Ba3Ti2PbO9 (Amm2)

This crystal was modelled from Ba3Ti2SnO9 (Amm2; itself made from BaTiO3 by substitution) by replacing Sn by Pb.

Method
VASP relaxed the cell in PBE, with PBE PAW potentials (O, Ti_sv, Ba_sv_GW, Pb_d), a 520 eV cutoff, Gaussian smearing of 0.02 eV. That geometry also served for the hybrid HSEsol (VASP). A copy was also relaxed with the machine-learned potential SevenNet-l3i5.

Computing times, on virtual CPUs of a shared server
Method | k-points | One run
PBE (VASP) | 6×5×5 | not given
r2SCAN (GPAW) | 6×5×5 | 55 min on 8 CPUs
HSEsol (VASP) | 4×3×3 | not given
SevenNet-l3i5 | n/a | under 1 s on 1 CPU
One run is the wall time to compute the 15-atom cell from scratch, at fixed geometry with those k-points, plus any analysis of its bands, orbitals and charges, which differs between methods.

A machine-learned potential finds that this structure, once disturbed, distorts and gains at least 21 meV per atom. Spin-orbit coupling is left out of the properties listed below, though the crystal holds Pb.

Structure
data_Ba3Ti2PbO9
_symmetry_space_group_name_H-M 'Amm2'
_symmetry_Int_Tables_number 38
_cell_length_a 4.136
_cell_length_b 17.526
_cell_length_c 5.856
_cell_angle_alpha 90
_cell_angle_beta 90
_cell_angle_gamma 90
loop_
_atom_site_label
_atom_site_fract_x
_atom_site_fract_y
_atom_site_fract_z
O1 0.5 0.4119 0.06
O2 0.5 0.2521 0.0695
O3 0 0.171 0.3275
O4 0.5 0.0899 0.0895
O5 0 0 0.8077
Ti1 0.5 0.1686 0.3455
Pb1 0.5 0 0.8362
Ba1 0 0.3284 0.3408
Ba2 0 0 0.3302

Stability
At 0 K, SevenNet-l3i5 finds it unstable, with imaginary vibration at the zone centre (down to 304i cm⁻¹).

Properties
Property | PBE | HSEsol | SevenNet-l3i5
Band gap (eV) | 1.22 | 2.35 | n/a
Formation energy (eV/atom) | −2.626 | n/a | −2.602
Volume per atom (Å³) | 14.15 | n/a | 14.25
Harmonic-mean electron mass (m_e) | 0.555 | n/a | n/a

In PBE the gap is indirect; the valence edge is mainly O p; the conduction edge is mainly O p, Pb s and Ti d.